Relaxed structures: GaAl3P2As2

In GaAl3P2As2, one Ga atom in 4 was replaced by Si, Sn or Pb. All runs used one cell of 32 atoms, in which the atoms and the lattice relaxed.

Si substituting for Ga in GaAl3P2As2 (Pm), 1 in 4, spin-polarized, relaxed in r2SCAN (VASP):
32
Lattice="-4.5568 0 6.4375 -2.2468 7.8551 -6.4216 -2.2468 -7.8551 -6.4216" pbc="T T T"
As -5.662 -1.941 -8.819
As -5.633 1.964 -8.816
Al -5.694 -1.951 -6.395
Al -5.689 1.964 -6.393
As -4.509 -3.919 -5.622
As -4.499 0.005 -5.611
P -7.915 1.964 -5.602
As -4.499 3.923 -5.611
Al -4.58 -3.956 -3.206
Ga -7.909 -1.943 -3.225
Al -4.556 -0.011 -3.191
Ga -7.879 1.964 -3.204
Al -4.556 3.938 -3.191
P -6.836 -3.99 -2.427
As -3.415 -1.987 -2.397
P -6.772 0.005 -2.374
As -3.351 1.964 -2.388
P -6.772 3.922 -2.374
Al -6.769 -7.827 -0.008
Al -6.769 -3.955 -0.008
Al -3.447 -1.977 0.026
Al -6.751 -0.01 0.016
Al -6.751 3.938 0.016
Al -3.427 1.964 0.05
P -5.679 -1.986 0.797
As -2.263 -0.009 0.8
P -5.679 5.914 0.797
P -5.65 1.964 0.878
Ga -5.662 -1.984 3.197
Al -2.333 0.028 3.216
Si -5.65 1.964 3.207
P -4.59 0.063 3.995

Sn substituting for Ga in GaAl3P2As2 (Pm), 1 in 4, spin-polarized, relaxed in r2SCAN (VASP):
32
Lattice="-4.577 0 6.4731 -2.2785 7.9085 -6.4725 -2.2785 -7.9085 -6.4725" pbc="T T T"
Al -6.845 -0.01 -9.694
As -5.702 1.977 -8.89
Al -5.745 -1.975 -6.451
Al -5.747 1.977 -6.452
Al -9.067 -0.011 -6.444
As -4.545 -3.945 -5.658
As -4.552 0.003 -5.67
P -7.986 1.977 -5.661
As -4.552 3.952 -5.67
Ga -7.969 -1.965 -3.261
Ga -7.959 1.977 -3.253
Al -4.567 -3.944 -3.221
Al -4.656 -0.037 -3.238
Al -4.656 3.992 -3.238
P -6.775 -3.85 -2.365
As -3.421 -1.96 -2.416
P -6.879 -0.01 -2.447
As -3.61 1.977 -2.356
P -6.879 3.964 -2.447
As -3.421 5.914 -2.416
Al -6.824 -0.029 -0.06
Al -6.824 3.984 -0.06
Al -6.789 -3.943 0.028
Al -3.467 -1.979 0.022
Al -3.435 1.977 0.051
P -5.71 1.977 0.636
P -5.706 -1.96 0.811
As -2.266 -0.009 0.814
P -5.706 5.915 0.811
Ga -5.691 -1.989 3.211
Sn -5.716 1.977 3.216
P -4.496 -0.104 4.107

Sn substituting for Ga in GaAl3P2As2 (Pm), 1 in 4, spin-polarized, relaxed in PBEsol (VASP):
32
Lattice="-4.5758 0 6.4699 -2.2731 7.9091 -6.4659 -2.2731 -7.9091 -6.4659" pbc="T T T"
As -5.685 -1.991 -8.879
As -5.684 1.977 -8.882
Al -5.741 -1.971 -6.441
Al -9.052 -0.009 -6.437
Al -5.743 1.977 -6.444
As -4.536 -3.94 -5.656
As -4.542 0.005 -5.666
As -4.542 3.95 -5.666
P -7.977 1.977 -5.646
Ga -7.959 -1.961 -3.255
Al -4.563 -3.948 -3.219
Al -4.652 -0.043 -3.235
Ga -7.943 1.977 -3.246
Al -4.652 3.997 -3.235
Al -4.563 7.902 -3.219
P -6.774 -3.847 -2.366
As -3.412 -1.963 -2.413
P -6.875 -0.007 -2.442
As -3.604 1.977 -2.355
P -6.875 3.961 -2.442
Al -6.813 -0.033 -0.055
Al -6.813 3.987 -0.055
Al -6.779 -3.946 0.029
Al -3.468 -1.983 0.025
Al -3.431 1.977 0.061
P -5.71 1.977 0.655
P -5.702 -1.964 0.82
As -2.263 -0.014 0.81
P -5.702 5.918 0.82
Ga -5.686 -1.994 3.211
Sn -5.71 1.977 3.225
P -4.501 -0.108 4.1

Pb substituting for Ga in GaAl3P2As2 (Pm), 1 in 4, relaxed in r2SCAN (VASP):
32
Lattice="-4.5782 0 6.4934 -2.2911 7.9462 -6.5013 -2.2911 -7.9462 -6.5013" pbc="T T T"
Al -6.855 -0.036 -9.722
Al -5.765 -1.997 -6.483
Al -9.085 -0.037 -6.458
Al -5.769 1.987 -6.486
As -4.563 -3.97 -5.671
As -4.577 -0.002 -5.701
As -4.577 3.975 -5.701
Ga -7.973 -1.99 -3.275
Al -4.687 -0.032 -3.256
Ga -7.985 1.987 -3.282
Al -4.687 4.005 -3.256
Al -4.564 -3.937 -3.22
P -6.926 -0.015 -2.49
P -6.926 3.988 -2.49
As -3.441 -5.96 -2.432
As -3.413 -1.942 -2.431
As -3.688 1.987 -2.361
As -3.413 5.915 -2.431
P -6.732 -3.773 -2.323
Al -6.85 -0.029 -0.101
Al -6.85 4.002 -0.101
Al -6.794 -3.937 0.043
Al -3.474 -1.976 0.018
Al -3.448 1.987 0.031
P -5.74 1.987 0.498
P -5.726 -5.96 0.807
P -5.716 -1.945 0.825
As -2.272 -0.003 0.83
P -5.716 5.918 0.825
Ga -5.682 -1.983 3.226
Pb -5.697 1.987 3.202
P -4.441 -0.2 4.178

Pb substituting for Ga in GaAl3P2As2 (Pm), 1 in 4, relaxed in PBEsol (VASP):
32
Lattice="-4.576 0 6.4898 -2.2879 7.9458 -6.4963 -2.2879 -7.9458 -6.4963" pbc="T T T"
Al -6.85 -0.035 -9.714
As -5.721 1.986 -8.928
Al -5.76 -1.993 -6.478
Al -9.07 -0.035 -6.455
Al -5.764 1.986 -6.48
As -4.552 -3.965 -5.667
As -4.567 -0.001 -5.696
P -8.009 1.986 -5.684
As -4.567 3.974 -5.696
Ga -7.964 -1.99 -3.276
Al -4.69 -0.036 -3.251
Ga -7.976 1.986 -3.278
Al -4.69 4.009 -3.251
Al -4.562 -3.938 -3.217
P -6.93 -0.014 -2.489
P -6.93 3.987 -2.489
As -3.406 -1.942 -2.431
As -3.693 1.986 -2.35
As -3.406 5.915 -2.431
P -6.737 -3.779 -2.329
Al -6.838 -0.032 -0.101
Al -6.838 4.004 -0.101
Al -6.782 -3.938 0.042
Al -3.472 -1.98 0.018
Al -3.438 1.986 0.045
P -5.733 1.986 0.511
P -5.711 -1.946 0.828
As -2.264 -0.008 0.829
P -5.711 5.919 0.828
Ga -5.677 -1.983 3.221
Pb -5.705 1.986 3.204
P -4.449 -0.194 4.167
